Relaxed structures: MgAg3

Biaxial strain was applied to MgAg3 in the (001) plane. Positive strain is tensile. The atoms and the rest of the lattice relaxed, so that the only stress is the imposed one.

MgAg3 (Pm-3m), relaxed in WC (SIESTA):
{"group": "Pm-3m", "cell": {"a": 4.102}, "sites": [["Ag", "3c", 0, 0.5, 0.5], ["Mg", "1a", 0, 0, 0]]}

MgAg3 (Pm-3m), -0.8% biaxial strain in the (001) plane, relaxed in PBEsol (our DFT code):
{"group": "P4/mmm", "cell": {"a": 4.046, "c": 4.129}, "sites": [["Ag", "1c", 0.5, 0.5, 0], ["Ag", "2e", 0, 0.5, 0.5], ["Mg", "1a", 0, 0, 0]]}

MgAg3 (Pm-3m), -0.8% biaxial strain in the (001) plane, relaxed in PBE (Quantum ESPRESSO):
{"group": "P4/mmm", "cell": {"a": 4.125, "c": 4.207}, "sites": [["Ag", "1c", 0.5, 0.5, 0], ["Ag", "2e", 0, 0.5, 0.5], ["Mg", "1a", 0, 0, 0]]}

MgAg3 (Pm-3m), -0.8% biaxial strain in the (001) plane, relaxed in r2SCAN (our DFT code):
{"group": "P4/mmm", "cell": {"a": 4.087, "c": 4.168}, "sites": [["Ag", "1c", 0.5, 0.5, 0], ["Ag", "2e", 0, 0.5, 0.5], ["Mg", "1a", 0, 0, 0]]}

MgAg3 (Pm-3m), -0.8% biaxial strain in the (001) plane, relaxed in WC (SIESTA):
{"group": "P4/mmm", "cell": {"a": 4.069, "c": 4.153}, "sites": [["Ag", "1c", 0.5, 0.5, 0], ["Ag", "2e", 0, 0.5, 0.5], ["Mg", "1a", 0, 0, 0]]}

MgAg3 (Pm-3m), -1.6% biaxial strain in the (001) plane, relaxed in PBEsol (our DFT code):
{"group": "P4/mmm", "cell": {"a": 4.013, "c": 4.182}, "sites": [["Ag", "1c", 0.5, 0.5, 0], ["Ag", "2e", 0, 0.5, 0.5], ["Mg", "1a", 0, 0, 0]]}

MgAg3 (Pm-3m), -1.6% biaxial strain in the (001) plane, relaxed in PBE (Quantum ESPRESSO):
{"group": "P4/mmm", "cell": {"a": 4.092, "c": 4.264}, "sites": [["Ag", "1c", 0.5, 0.5, 0], ["Ag", "2e", 0, 0.5, 0.5], ["Mg", "1a", 0, 0, 0]]}

MgAg3 (Pm-3m), -1.6% biaxial strain in the (001) plane, relaxed in r2SCAN (our DFT code):
{"group": "P4/mmm", "cell": {"a": 4.054, "c": 4.222}, "sites": [["Ag", "1c", 0.5, 0.5, 0], ["Ag", "2e", 0, 0.5, 0.5], ["Mg", "1a", 0, 0, 0]]}

MgAg3 (Pm-3m), -1.6% biaxial strain in the (001) plane, relaxed in WC (SIESTA):
{"group": "P4/mmm", "cell": {"a": 4.036, "c": 4.206}, "sites": [["Ag", "1c", 0.5, 0.5, 0], ["Ag", "2e", 0, 0.5, 0.5], ["Mg", "1a", 0, 0, 0]]}

MgAg3 (Pm-3m), -2.4% biaxial strain in the (001) plane, relaxed in PBEsol (our DFT code) (doubtful: the k-mesh, or the interpolation on it, may be too coarse):
{"group": "P4/mmm", "cell": {"a": 3.981, "c": 4.23}, "sites": [["Ag", "1c", 0.5, 0.5, 0], ["Ag", "2e", 0, 0.5, 0.5], ["Mg", "1a", 0, 0, 0]]}

MgAg3 (Pm-3m), -2.4% biaxial strain in the (001) plane, relaxed in PBE (Quantum ESPRESSO):
{"group": "P4/mmm", "cell": {"a": 4.059, "c": 4.315}, "sites": [["Ag", "1c", 0.5, 0.5, 0], ["Ag", "2e", 0, 0.5, 0.5], ["Mg", "1a", 0, 0, 0]]}

MgAg3 (Pm-3m), -2.4% biaxial strain in the (001) plane, relaxed in r2SCAN (our DFT code):
{"group": "P4/mmm", "cell": {"a": 4.021, "c": 4.276}, "sites": [["Ag", "1c", 0.5, 0.5, 0], ["Ag", "2e", 0, 0.5, 0.5], ["Mg", "1a", 0, 0, 0]]}

MgAg3 (Pm-3m), -2.4% biaxial strain in the (001) plane, relaxed in WC (SIESTA):
{"group": "P4/mmm", "cell": {"a": 4.004, "c": 4.259}, "sites": [["Ag", "1c", 0.5, 0.5, 0], ["Ag", "2e", 0, 0.5, 0.5], ["Mg", "1a", 0, 0, 0]]}

MgAg3 (Pm-3m), -2.4% biaxial strain in the (001) plane, other dimensions held, relaxed in PBEsol (our DFT code):
{"group": "P4/mmm", "cell": {"a": 3.981, "c": 4.078}, "sites": [["Ag", "1c", 0.5, 0.5, 0], ["Ag", "2e", 0, 0.5, 0.5], ["Mg", "1a", 0, 0, 0]]}

MgAg3 (Pm-3m), -2.4% biaxial strain in the (001) plane, other dimensions held, relaxed in PBE (Quantum ESPRESSO):
{"group": "P4/mmm", "cell": {"a": 4.059, "c": 4.159}, "sites": [["Ag", "1c", 0.5, 0.5, 0], ["Ag", "2e", 0, 0.5, 0.5], ["Mg", "1a", 0, 0, 0]]}

MgAg3 (Pm-3m), -2.4% biaxial strain in the (001) plane, other dimensions held, relaxed in r2SCAN (our DFT code):
{"group": "P4/mmm", "cell": {"a": 4.021, "c": 4.12}, "sites": [["Ag", "1c", 0.5, 0.5, 0], ["Ag", "2e", 0, 0.5, 0.5], ["Mg", "1a", 0, 0, 0]]}

MgAg3 (Pm-3m), -2.4% biaxial strain in the (001) plane, other dimensions held, relaxed in WC (SIESTA):
{"group": "P4/mmm", "cell": {"a": 4.004, "c": 4.102}, "sites": [["Ag", "1c", 0.5, 0.5, 0], ["Ag", "2e", 0, 0.5, 0.5], ["Mg", "1a", 0, 0, 0]]}
